Relaxed structures: CsZnAlF6

In CsZnAlF6, every Al atom was replaced by Sc, Ga or In. Each began in the structure of CsZnAlF6, and the atoms and the lattice relaxed within its symmetry.

CsZnAlF6 (P312), relaxed in r2SCAN (our DFT code):
{"group": "P312", "cell": {"a": 5.19, "c": 6.506}, "sites": [["Al", "1b", 0, 0, 0.5], ["Cs", "1c", "1/3", "2/3", 0], ["F", "6l", 0.3024, 0.0338, 0.6604], ["Zn", "1f", "2/3", "1/3", 0.5]]}

CsZnAlF6 (P312), relaxed in PBEsol (our DFT code):
{"group": "P312", "cell": {"a": 5.212, "c": 6.428}, "sites": [["Al", "1b", 0, 0, 0.5], ["Cs", "1c", "1/3", "2/3", 0], ["F", "6l", 0.303, 0.0353, 0.6633], ["Zn", "1f", "2/3", "1/3", 0.5]]}

CsZnAlF6 (P312), relaxed in AM05 (VASP):
{"group": "P312", "cell": {"a": 5.248, "c": 6.485}, "sites": [["Al", "1b", 0, 0, 0.5], ["Cs", "1c", "1/3", "2/3", 0], ["F", "6l", 0.3023, 0.0365, 0.6622], ["Zn", "1f", "2/3", "1/3", 0.5]]}

CsZnAlF6 (P312), relaxed in SCAN+rVV10 (VASP):
{"group": "P312", "cell": {"a": 5.163, "c": 6.425}, "sites": [["Al", "1b", 0, 0, 0.5], ["Cs", "1c", "1/3", "2/3", 0], ["F", "6l", 0.3025, 0.0327, 0.6622], ["Zn", "1f", "2/3", "1/3", 0.5]]}

CsZnAlF6 (P312), relaxed in r2SCAN+SOC (our DFT code):
{"group": "P312", "cell": {"a": 5.19, "c": 6.505}, "sites": [["Al", "1b", 0, 0, 0.5], ["Cs", "1c", "1/3", "2/3", 0], ["F", "6l", 0.3024, 0.0337, 0.6604], ["Zn", "1f", "2/3", "1/3", 0.5]]}

CsZnAlF6 (P312), relaxed in LDA (CP2K):
{"group": "P312", "cell": {"a": 5.139, "c": 6.291}, "sites": [["Al", "1b", 0, 0, 0.5], ["Cs", "1c", "1/3", "2/3", 0], ["F", "6l", 0.3031, 0.0348, 0.6657], ["Zn", "1f", "2/3", "1/3", 0.5]]}

CsZnScF6 (P312), relaxed in AM05 (VASP):
{"group": "P312", "cell": {"a": 5.534, "c": 6.446}, "sites": [["Cs", "1c", "1/3", "2/3", 0], ["F", "6l", 0.3298, 0.0604, 0.6759], ["Sc", "1b", 0, 0, 0.5], ["Zn", "1f", "2/3", "1/3", 0.5]]}

CsZnScF6 (P312), relaxed in SCAN+rVV10 (VASP):
{"group": "P312", "cell": {"a": 5.465, "c": 6.332}, "sites": [["Cs", "1c", "1/3", "2/3", 0], ["F", "6l", 0.3322, 0.0585, 0.6787], ["Sc", "1b", 0, 0, 0.5], ["Zn", "1f", "2/3", "1/3", 0.5]]}

CsZnScF6 (P312), relaxed in r2SCAN+SOC (our DFT code):
{"group": "P312", "cell": {"a": 5.488, "c": 6.45}, "sites": [["Cs", "1c", "1/3", "2/3", 0], ["F", "6l", 0.3313, 0.0587, 0.6751], ["Sc", "1b", 0, 0, 0.5], ["Zn", "1f", "2/3", "1/3", 0.5]]}

CsZnScF6 (P312), relaxed in LDA (CP2K):
{"group": "P312", "cell": {"a": 5.414, "c": 6.207}, "sites": [["Cs", "1c", "1/3", "2/3", 0], ["F", "6l", 0.3305, 0.0606, 0.6817], ["Sc", "1b", 0, 0, 0.5], ["Zn", "1f", "2/3", "1/3", 0.5]]}

CsZnGaF6 (P312), relaxed in PBEsol (our DFT code):
{"group": "P312", "cell": {"a": 5.309, "c": 6.442}, "sites": [["Cs", "1c", "1/3", "2/3", 0], ["F", "6l", 0.3152, 0.0439, 0.6695], ["Ga", "1b", 0, 0, 0.5], ["Zn", "1f", "2/3", "1/3", 0.5]]}

CsZnGaF6 (P312), relaxed in AM05 (VASP):
{"group": "P312", "cell": {"a": 5.349, "c": 6.503}, "sites": [["Cs", "1c", "1/3", "2/3", 0], ["F", "6l", 0.3146, 0.0454, 0.6684], ["Ga", "1b", 0, 0, 0.5], ["Zn", "1f", "2/3", "1/3", 0.5]]}

CsZnGaF6 (P312), relaxed in SCAN+rVV10 (VASP):
{"group": "P312", "cell": {"a": 5.266, "c": 6.425}, "sites": [["Cs", "1c", "1/3", "2/3", 0], ["F", "6l", 0.3158, 0.0421, 0.6693], ["Ga", "1b", 0, 0, 0.5], ["Zn", "1f", "2/3", "1/3", 0.5]]}

CsZnGaF6 (P312), relaxed in r2SCAN+SOC (our DFT code):
{"group": "P312", "cell": {"a": 5.287, "c": 6.523}, "sites": [["Cs", "1c", "1/3", "2/3", 0], ["F", "6l", 0.3145, 0.0422, 0.6663], ["Ga", "1b", 0, 0, 0.5], ["Zn", "1f", "2/3", "1/3", 0.5]]}

CsZnGaF6 (P312), relaxed in LDA (CP2K):
{"group": "P312", "cell": {"a": 5.246, "c": 6.296}, "sites": [["Cs", "1c", "1/3", "2/3", 0], ["F", "6l", 0.3166, 0.045, 0.6731], ["Ga", "1b", 0, 0, 0.5], ["Zn", "1f", "2/3", "1/3", 0.5]]}

CsZnInF6 (P312), relaxed in AM05 (VASP):
{"group": "P312", "cell": {"a": 5.6, "c": 6.479}, "sites": [["Cs", "1c", "1/3", "2/3", 0], ["F", "6l", 0.3387, 0.0591, 0.6777], ["In", "1b", 0, 0, 0.5], ["Zn", "1f", "2/3", "1/3", 0.5]]}

CsZnInF6 (P312), relaxed in SCAN+rVV10 (VASP):
{"group": "P312", "cell": {"a": 5.527, "c": 6.348}, "sites": [["Cs", "1c", "1/3", "2/3", 0], ["F", "6l", 0.3401, 0.0577, 0.6804], ["In", "1b", 0, 0, 0.5], ["Zn", "1f", "2/3", "1/3", 0.5]]}

CsZnInF6 (P312), relaxed in r2SCAN+SOC (our DFT code):
{"group": "P312", "cell": {"a": 5.547, "c": 6.482}, "sites": [["Cs", "1c", "1/3", "2/3", 0], ["F", "6l", 0.3393, 0.0574, 0.6765], ["In", "1b", 0, 0, 0.5], ["Zn", "1f", "2/3", "1/3", 0.5]]}

CsZnInF6 (P312), relaxed in LDA (CP2K):
{"group": "P312", "cell": {"a": 5.494, "c": 6.251}, "sites": [["Cs", "1c", "1/3", "2/3", 0], ["F", "6l", 0.3413, 0.0584, 0.683], ["In", "1b", 0, 0, 0.5], ["Zn", "1f", "2/3", "1/3", 0.5]]}

CsZnGaF6 (P312), held on the lattice of CsZnAlF6, relaxed in r2SCAN (our DFT code):
{"group": "P312", "cell": {"a": 5.19, "c": 6.505}, "sites": [["Cs", "1c", "1/3", "2/3", 0], ["F", "6l", 0.3152, 0.0376, 0.6677], ["Ga", "1b", 0, 0, 0.5], ["Zn", "1f", "2/3", "1/3", 0.5]]}

CsZnGaF6 (P312), held on the lattice of CsZnAlF6, relaxed in PBEsol (our DFT code):
{"group": "P312", "cell": {"a": 5.212, "c": 6.428}, "sites": [["Cs", "1c", "1/3", "2/3", 0], ["F", "6l", 0.3159, 0.0394, 0.6709], ["Ga", "1b", 0, 0, 0.5], ["Zn", "1f", "2/3", "1/3", 0.5]]}

CsZnGaF6 (P312), held on the lattice of CsZnAlF6, relaxed in AM05 (VASP):
{"group": "P312", "cell": {"a": 5.249, "c": 6.485}, "sites": [["Cs", "1c", "1/3", "2/3", 0], ["F", "6l", 0.3154, 0.0408, 0.6699], ["Ga", "1b", 0, 0, 0.5], ["Zn", "1f", "2/3", "1/3", 0.5]]}

CsZnGaF6 (P312), held on the lattice of CsZnAlF6, relaxed in SCAN+rVV10 (VASP):
{"group": "P312", "cell": {"a": 5.163, "c": 6.425}, "sites": [["Cs", "1c", "1/3", "2/3", 0], ["F", "6l", 0.3165, 0.0368, 0.6704], ["Ga", "1b", 0, 0, 0.5], ["Zn", "1f", "2/3", "1/3", 0.5]]}

CsZnGaF6 (P312), held on the lattice of CsZnAlF6, relaxed in r2SCAN+SOC (our DFT code):
{"group": "P312", "cell": {"a": 5.19, "c": 6.505}, "sites": [["Cs", "1c", "1/3", "2/3", 0], ["F", "6l", 0.3152, 0.0375, 0.6677], ["Ga", "1b", 0, 0, 0.5], ["Zn", "1f", "2/3", "1/3", 0.5]]}

CsZnGaF6 (P312), held on the lattice of CsZnAlF6, relaxed in LDA (CP2K):
{"group": "P312", "cell": {"a": 5.139, "c": 6.289}, "sites": [["Cs", "1c", "1/3", "2/3", 0], ["F", "6l", 0.3172, 0.0398, 0.6744], ["Ga", "1b", 0, 0, 0.5], ["Zn", "1f", "2/3", "1/3", 0.5]]}
